Relaxed structures: U3O8

In U3O8, one U atom in 12 (site 1 of 3) was replaced by Er or Hf. All runs used one cell of 44 atoms, in which the atoms and the lattice relaxed.

U3O8 (Cmcm), spin-polarized, relaxed in PBEsol:
{"group": "Cmcm", "cell": {"a": 6.977, "b": 11.455, "c": 8.258}, "sites": [["O", "4a", 0, 0, 0], ["O", "4c", 0, 0.1659, 0.75], ["O", "8f", 0, 0.3445, 0.5104], ["O", "8g", 0.1817, 0.1872, 0.25], ["O", "8g", 0.184, 0.4795, 0.25], ["U", "4c", 0, 0.0128, 0.25], ["U", "4c", 0, 0.3337, 0.25], ["U", "4c", 0, 0.3486, 0.75]]}

U3O8 (Cmcm), spin-polarized, relaxed in r2SCAN:
{"group": "Cmcm", "cell": {"a": 7.063, "b": 11.51, "c": 8.324}, "sites": [["O", "4a", 0, 0, 0], ["O", "4c", 0, 0.169, 0.75], ["O", "8f", 0, 0.3482, 0.5202], ["O", "8g", 0.182, 0.1896, 0.25], ["O", "8g", 0.1827, 0.4785, 0.25], ["U", "4c", 0, 0.0116, 0.25], ["U", "4c", 0, 0.3335, 0.25], ["U", "4c", 0, 0.3487, 0.75]]}

Er substituting for U (site 1 of 3) in U3O8 (Cmcm), 1 in 12, spin-polarized, relaxed in PBEsol:
{"group": "Imm2", "cell": {"a": 7.032, "b": 16.539, "c": 11.375}, "sites": [["Er", "2a", 0, 0, 0.0222], ["O", "2a", 0, 0, 0.8254], ["O", "2b", 0, 0.5, 0.8404], ["O", "4c", 0.1776, 0.5, 0.1903], ["O", "4c", 0.1789, 0.5, 0.4788], ["O", "4c", 0.1842, 0, 0.4825], ["O", "4c", 0.1853, 0, 0.195], ["O", "4d", 0, 0.1211, 0.6557], ["O", "4d", 0, 0.1305, 0.3482], ["O", "4d", 0, 0.1366, 0.9841], ["O", "4d", 0, 0.2474, 0.1678], ["O", "4d", 0, 0.3681, 0.3446], ["O", "4d", 0, 0.3699, 0.9981], ["O", "4d", 0, 0.3823, 0.6544], ["O", "8e", 0.1813, 0.2502, 0.5206], ["O", "8e", 0.1816, 0.2519, 0.8099], ["U", "2a", 0, 0, 0.3358], ["U", "2a", 0, 0, 0.6575], ["U", "2b", 0, 0.5, 0.015], ["U", "2b", 0, 0.5, 0.3379], ["U", "2b", 0, 0.5, 0.6501], ["U", "4d", 0, 0.2496, 0.348], ["U", "4d", 0, 0.2499, 0.6651], ["U", "4d", 0, 0.2501, 0.9846]]}

Hf substituting for U (site 1 of 3) in U3O8 (Cmcm), 1 in 12, spin-polarized, relaxed in PBEsol:
{"group": "Imm2", "cell": {"a": 6.954, "b": 16.436, "c": 11.385}, "sites": [["Hf", "2b", 0, 0.5, 0.9818], ["O", "2a", 0, 0, 0.168], ["O", "2b", 0, 0.5, 0.1667], ["O", "4c", 0.1785, 0.5, 0.8206], ["O", "4c", 0.1802, 0, 0.8117], ["O", "4c", 0.1856, 0.5, 0.5201], ["O", "4c", 0.1898, 0, 0.5245], ["O", "4d", 0, 0.1197, 0.3455], ["O", "4d", 0, 0.1289, 0.0025], ["O", "4d", 0, 0.1306, 0.6545], ["O", "4d", 0, 0.2512, 0.8311], ["O", "4d", 0, 0.3715, 0.6552], ["O", "4d", 0, 0.3731, 0.0024], ["O", "4d", 0, 0.3787, 0.3424], ["O", "8e", 0.182, 0.2503, 0.1863], ["O", "8e", 0.1827, 0.2497, 0.4783], ["U", "2a", 0, 0, 0.352], ["U", "2a", 0, 0, 0.6643], ["U", "2a", 0, 0, 0.9884], ["U", "2b", 0, 0.5, 0.341], ["U", "2b", 0, 0.5, 0.6686], ["U", "4d", 0, 0.25, 0.3327], ["U", "4d", 0, 0.2503, 0.6501], ["U", "4d", 0, 0.2532, 0.0122]]}

Hf substituting for U (site 1 of 3) in U3O8 (Cmcm), 1 in 12, spin-polarized, relaxed in r2SCAN:
{"group": "Imm2", "cell": {"a": 7.01, "b": 16.548, "c": 11.45}, "sites": [["Hf", "2b", 0, 0.5, 0.9828], ["O", "2a", 0, 0, 0.1701], ["O", "2b", 0, 0.5, 0.1659], ["O", "4c", 0.1775, 0.5, 0.8201], ["O", "4c", 0.1811, 0, 0.8123], ["O", "4c", 0.1862, 0.5, 0.5229], ["O", "4c", 0.1903, 0, 0.5239], ["O", "4d", 0, 0.1151, 0.3495], ["O", "4d", 0, 0.1311, 0.0047], ["O", "4d", 0, 0.1351, 0.6506], ["O", "4d", 0, 0.2508, 0.8295], ["O", "4d", 0, 0.3666, 0.6517], ["O", "4d", 0, 0.3728, 0.0006], ["O", "4d", 0, 0.3831, 0.3446], ["O", "8e", 0.1823, 0.2507, 0.1868], ["O", "8e", 0.1828, 0.2497, 0.4771], ["U", "2a", 0, 0, 0.3539], ["U", "2a", 0, 0, 0.6653], ["U", "2a", 0, 0, 0.9912], ["U", "2b", 0, 0.5, 0.3407], ["U", "2b", 0, 0.5, 0.6694], ["U", "4d", 0, 0.2503, 0.3319], ["U", "4d", 0, 0.2503, 0.6494], ["U", "4d", 0, 0.2535, 0.0108]]}
